Relaxed structures: BiSc3S2Te4

In BiSc3S2Te4, every Sc atom was replaced by Ga or In. Each began in the structure of BiSc3S2Te4, and the atoms and the lattice relaxed within its symmetry.

BiGa3S2Te4 (R3m), unstable to distortion according to a learned potential, relaxed in rVV10 (our DFT code) (doubtful: two programs disagree under rVV10):
{"group": "R3m", "cell": {"a": 4.063, "c": 57.128}, "sites": [["Bi", "3a", 0, 0, 0.2024], ["Ga", "3a", 0, 0, 0.3021], ["Ga", "3a", 0, 0, 0.7037], ["Ga", "3a", 0, 0, 0.795], ["S", "3a", 0, 0, 0.3889], ["S", "3a", 0, 0, 0.8953], ["Te", "3a", 0, 0, 0.0028], ["Te", "3a", 0, 0, 0.1036], ["Te", "3a", 0, 0, 0.4962], ["Te", "3a", 0, 0, 0.61]]}

BiGa3S2Te4 (R3m), unstable to distortion according to a learned potential, relaxed in HSE06+D3(BJ) (our DFT code):
{"group": "R3m", "cell": {"a": 3.897, "c": 56.094}, "sites": [["Bi", "3a", 0, 0, 0.7979], ["Ga", "3a", 0, 0, 0.2037], ["Ga", "3a", 0, 0, 0.297], ["Ga", "3a", 0, 0, 0.6975], ["S", "3a", 0, 0, 0.1049], ["S", "3a", 0, 0, 0.6125], ["Te", "3a", 0, 0, 0.3896], ["Te", "3a", 0, 0, 0.5041], ["Te", "3a", 0, 0, 0.8953], ["Te", "3a", 0, 0, 0.9976]]}

BiGa3S2Te4 (R3m), unstable to distortion according to a learned potential, relaxed in LDA (CP2K):
{"group": "R3m", "cell": {"a": 3.95, "c": 54.597}, "sites": [["Bi", "3a", 0, 0, 0.7971], ["Ga", "3a", 0, 0, 0.205], ["Ga", "3a", 0, 0, 0.2968], ["Ga", "3a", 0, 0, 0.6977], ["S", "3a", 0, 0, 0.1028], ["S", "3a", 0, 0, 0.6112], ["Te", "3a", 0, 0, 0.3906], ["Te", "3a", 0, 0, 0.5042], ["Te", "3a", 0, 0, 0.8972], ["Te", "3a", 0, 0, 0.9974]]}

BiIn3S2Te4 (R3m), relaxed in rVV10 (our DFT code):
{"group": "R3m", "cell": {"a": 4.252, "c": 57.719}, "sites": [["Bi", "3a", 0, 0, 0.2032], ["In", "3a", 0, 0, 0.3004], ["In", "3a", 0, 0, 0.7042], ["In", "3a", 0, 0, 0.7968], ["S", "3a", 0, 0, 0.3903], ["S", "3a", 0, 0, 0.8937], ["Te", "3a", 0, 0, 0.0023], ["Te", "3a", 0, 0, 0.1035], ["Te", "3a", 0, 0, 0.4989], ["Te", "3a", 0, 0, 0.6066]]}

BiIn3S2Te4 (R3m), relaxed in HSE06+D3(BJ) (our DFT code):
{"group": "R3m", "cell": {"a": 4.104, "c": 56.293}, "sites": [["Bi", "3a", 0, 0, 0.797], ["In", "3a", 0, 0, 0.2026], ["In", "3a", 0, 0, 0.2962], ["In", "3a", 0, 0, 0.6995], ["S", "3a", 0, 0, 0.1065], ["S", "3a", 0, 0, 0.6106], ["Te", "3a", 0, 0, 0.393], ["Te", "3a", 0, 0, 0.5012], ["Te", "3a", 0, 0, 0.8959], ["Te", "3a", 0, 0, 0.9978]]}

BiIn3S2Te4 (R3m), relaxed in LDA (CP2K):
{"group": "R3m", "cell": {"a": 4.134, "c": 55.593}, "sites": [["Bi", "3a", 0, 0, 0.2036], ["In", "3a", 0, 0, 0.3003], ["In", "3a", 0, 0, 0.7037], ["In", "3a", 0, 0, 0.7971], ["S", "3a", 0, 0, 0.3903], ["S", "3a", 0, 0, 0.8953], ["Te", "3a", 0, 0, 0.0019], ["Te", "3a", 0, 0, 0.1032], ["Te", "3a", 0, 0, 0.4989], ["Te", "3a", 0, 0, 0.6058]]}

BiIn3S2Te4 (R3m), held on the lattice of BiSc3S2Te4, relaxed in r2SCAN+D3(BJ) (our DFT code):
{"group": "R3m", "cell": {"a": 4.065, "c": 59.019}, "sites": [["Bi", "3a", 0, 0, 0.7978], ["In", "3a", 0, 0, 0.2018], ["In", "3a", 0, 0, 0.2969], ["In", "3a", 0, 0, 0.6982], ["S", "3a", 0, 0, 0.1075], ["S", "3a", 0, 0, 0.6114], ["Te", "3a", 0, 0, 0.3919], ["Te", "3a", 0, 0, 0.5015], ["Te", "3a", 0, 0, 0.8949], ["Te", "3a", 0, 0, 0.998]]}

BiIn3S2Te4 (R3m), held on the lattice of BiSc3S2Te4, relaxed in rVV10 (our DFT code):
{"group": "R3m", "cell": {"a": 4.117, "c": 59.13}, "sites": [["Bi", "3a", 0, 0, 0.7971], ["In", "3a", 0, 0, 0.2027], ["In", "3a", 0, 0, 0.2962], ["In", "3a", 0, 0, 0.6989], ["S", "3a", 0, 0, 0.106], ["S", "3a", 0, 0, 0.6097], ["Te", "3a", 0, 0, 0.3935], ["Te", "3a", 0, 0, 0.5014], ["Te", "3a", 0, 0, 0.8965], ["Te", "3a", 0, 0, 0.998]]}

BiIn3S2Te4 (R3m), held on the lattice of BiSc3S2Te4, relaxed in HSE06+D3(BJ) (our DFT code):
{"group": "R3m", "cell": {"a": 4.003, "c": 57.261}, "sites": [["Bi", "3a", 0, 0, 0.2029], ["In", "3a", 0, 0, 0.3009], ["In", "3a", 0, 0, 0.7036], ["In", "3a", 0, 0, 0.7977], ["S", "3a", 0, 0, 0.3896], ["S", "3a", 0, 0, 0.894], ["Te", "3a", 0, 0, 0.002], ["Te", "3a", 0, 0, 0.1039], ["Te", "3a", 0, 0, 0.4986], ["Te", "3a", 0, 0, 0.6067]]}

BiIn3S2Te4 (R3m), held on the lattice of BiSc3S2Te4, relaxed in LDA (CP2K):
{"group": "R3m", "cell": {"a": 3.998, "c": 57.492}, "sites": [["Bi", "3a", 0, 0, 0.7968], ["In", "3a", 0, 0, 0.2022], ["In", "3a", 0, 0, 0.2968], ["In", "3a", 0, 0, 0.699], ["S", "3a", 0, 0, 0.1047], ["S", "3a", 0, 0, 0.6101], ["Te", "3a", 0, 0, 0.3941], ["Te", "3a", 0, 0, 0.5013], ["Te", "3a", 0, 0, 0.8965], ["Te", "3a", 0, 0, 0.9985]]}
